Trigonal Zr2Nb2MoC5 from first principles

This crystal was built from Zr2Nb2WC5 (R-3m; itself made from Nb4WC5 by substitution) by replacing W by Mo.

We optimised the atoms and lattice with plane-wave PBE in Quantum ESPRESSO, keeping the symmetry. For comparison we relaxed it with the machine-learned potential PET-OMat-S.

Computing times, on virtual CPUs of a shared server
Method | k-points | One run
PBE (Quantum ESPRESSO) | 11×11×11 | 3.1 min on 16 CPUs
r2SCAN (VASP) | 11×11×11 | not given
PET-OMat-S | n/a | under 1 s on 1 CPU
One run is the wall time to compute the 10-atom cell from scratch, at fixed geometry with those k-points, plus any analysis of its bands, orbitals and charges, which differs between methods.

The formation energy's elemental references include diamond-cubic C. The density of states is a broadened average over interpolated bands, and can be 20% or more from the value at the Fermi level itself.

The crystal is trigonal (R-3m). Its primitive cell in fractional coordinates:
a, b, c = 3.22, 3.22, 13.195 Å; α, β, γ = 97.01°, 97.01°, 60°
C 0.5955 0.5955 0.7866
C 0 0 0
C 0.4045 0.4045 0.2134
C 0.1976 0.1976 0.5929
C 0.8024 0.8024 0.4071
Zr 0.7016 0.7016 0.1049
Zr 0.2984 0.2984 0.8951
Nb 0.1035 0.1035 0.3105
Nb 0.8965 0.8965 0.6895
Mo 0.5 0.5 0.5

Formation energy (eV/atom): PBE gives −0.592, PET-OMat-S gives −0.558
Volume per atom (Å³): PBE gives 11.73, PET-OMat-S gives 11.82
Bulk modulus (GPa): PET-OMat-S gives 260
Density of states at E_F (states/eV per atom): PBE gives 0.33

It has no band gap in PBE.

At 0 K, PET-OMat-S finds it unstable, with imaginary vibration in a supercell of 40 atoms (down to 122i cm⁻¹).